Relaxed structures: PtPdSi2

Films of PtPdSi2 were cut with (010) or (110) faces. Each has the bulk's composition, and bare surfaces. Indices refer to the conventional cell of the ordered crystal (Pmc21). The in-plane lattice was held at the bulk's, and all atoms relaxed.

The (110) surface of PtPdSi2 (Pmc21), 9.2 Å film, relaxed in PBE (VASP):
24
Lattice="5.6395 0 0 0 7.0409 0 0 0 21.1608" pbc="T T F"
Si 1.007 0.165 6.624
Si 1.847 3.734 6.666
Pd 0.017 2.265 7.501
Pt 2.819 5.855 7.525
Pd 2.77 1.649 7.746
Pt 0.066 5.11 7.706
Si 4.636 0.188 8.399
Si 3.855 3.733 8.386
Si 1.024 1.797 9.627
Si 1.742 5.329 9.615
Pt 2.775 0.373 10.507
Pd 0 3.836 10.529
Pd 2.819 3.312 10.632
Pt 5.595 6.774 10.654
Si 4.562 1.819 11.546
Si 3.844 5.351 11.533
Si 1.035 3.415 12.775
Si 1.816 6.96 12.762
Pd 5.59 5.499 13.415
Pt 2.885 2.037 13.455
Pt 5.639 1.293 13.636
Pd 2.837 4.883 13.66
Si 4.667 3.414 14.494
Si 3.827 6.982 14.537
